Li3As2SbO6 (C2/m)

This crystal was derived from Li3V2SbO6 (C2/m; itself made from Li3SbNi2O6 by substitution) by replacing V by As.

Method
Structure relaxed by PBE in the program Quantum ESPRESSO. Also run on that structure: r2SCAN (VASP). Relaxed separately: the machine-learned potential MACE-MPA-0.

Computing times, on virtual CPUs of a shared server
Method | k-points | One run
PBE (Quantum ESPRESSO) | 7×7×6 | 2.7 min on 8 CPUs
r2SCAN (VASP) | 7×7×6 | not given
MACE-MPA-0 | n/a | under 1 s on 1 CPU
One run is the wall time to compute the 12-atom cell from scratch, at fixed geometry with those k-points, plus any analysis of its bands, orbitals and charges, which differs between methods.

A machine-learned potential finds that this structure, once disturbed, distorts and gains at least 286 meV per atom. In PBE, the valence edge lies off the points of symmetry and was only roughly located, which at times puts the hole mass 10% or more off.

Properties
Property | Method and value
Band gap (eV) | PBE gives 0.61, r2SCAN gives 0.80
Formation energy (eV/atom) | PBE gives −1.212
Volume per atom (Å³) | PBE gives 12.09, MACE-MPA-0 gives 12.22
Harmonic-mean electron mass (m_e) | PBE gives 0.419, r2SCAN gives 0.434
Harmonic-mean hole mass (m_e) | PBE gives 1.40, r2SCAN gives 1.42

In PBE the gap is indirect; the valence edge is mainly O p; the conduction edge is mainly As p and Sb p.

Stability
At 0 K, MACE-MPA-0 finds it unstable, with imaginary vibration at the zone centre (down to 295i cm⁻¹).

Structure
The crystal is monoclinic (C2/m). Its primitive cell in extended XYZ format, in Å:
12
Lattice="2.8289 -4.9406 0.166 2.8289 4.9406 0.166 -1.6413 0 5.0926" pbc="T T T"
Li 2.008 -2.752 2.712
Li 2.008 2.752 2.712
Li 2.008 0 2.712
O 0.509 0 4.144
O 3.507 0 1.281
O 2.956 1.557 4.01
O 2.956 -1.557 4.01
O 1.06 -1.557 1.415
O 1.06 1.557 1.415
As 2.829 -1.544 0.166
As 2.829 1.544 0.166
Sb 0 0 0

Sb has 6 O at 2.35 to 2.36 Å; As has 4 O at 2.02 to 2.17 Å.